Computed properties of Mg3HgO4 (Pmmm)

This crystal was modelled from Mg3ZnO4 (Pmmm) by replacing Zn by Hg.

How was it computed?
We optimised the atoms and lattice with plane-wave HSE06 in VASP, keeping the symmetry. For comparison we relaxed it with r2SCAN (VASP) and the machine-learned potential SevenNet-0.

Computing times, on virtual CPUs of a shared Intel Xeon server
Method | k-points | One run
HSE06 (VASP) | 5×4×3 | not given
r2SCAN (VASP) | 9×6×5 | not given
mBJ (VASP) | 9×6×5 | not given
TASK (GPAW) | 9×6×5 | 5 min on 2 CPUs
r2SCAN0 (VASP) | 5×4×3 | not given
SevenNet-0 | n/a | under 1 s on 1 CPU
One run is the wall time to compute the 8-atom cell from scratch, at fixed geometry with those k-points, plus any analysis of its bands, orbitals and charges, which differs between methods. Semilocal runs correct the energies, forces and stresses of HSE06 (VASP) for a coarse k-mesh, and a single run's time leaves them out.

A machine-learned potential finds that this structure, once disturbed, distorts and gains at least 17 meV per atom. Spin-orbit coupling is left out of the properties listed below, though the crystal holds Hg. The HSE06 k-mesh is coarse, which can put its gap about 0.05 eV off.

Where are the atoms?
{"space_group": "Pmmm (No. 47)", "abc_angstrom": [3.096, 4.379, 6.373], "angles": [90, 90, 90], "sites": [["O", "1e", 0, 0.5, 0], ["O", "1g", 0, 0.5, 0.5], ["O", "2s", 0.5, 0, 0.2123], ["Mg", "1a", 0, 0, 0], ["Mg", "2t", 0.5, 0.5, 0.2326], ["Hg", "1c", 0, 0, 0.5]]}

What is known of its stability?
At 0 K, PBEsol in the program Quantum ESPRESSO finds it unstable, with imaginary vibration at the zone centre (down to 77i cm⁻¹).

What does the calculation predict?
Method | Band gap (eV) | Formation energy (eV/atom) | Volume per atom (Å³) | Bulk modulus (GPa)
HSE06 | 1.35 | −2.024 | 10.80 | n/a
r2SCAN | 0.52 | −2.196 | 10.83 | n/a
SevenNet-0 | n/a | −1.999 | 11.23 | 145

In HSE06 the gap is indirect; the conduction edge is mainly Hg s and O s. r2SCAN0 typically makes a semiconductor's gap 0.7 eV too wide. The hybrid r2SCAN0 in the program VASP disagrees on the band gap, giving 2.36 eV. PBEsol in the program Quantum ESPRESSO disagrees on the band gap, giving 0.04 eV.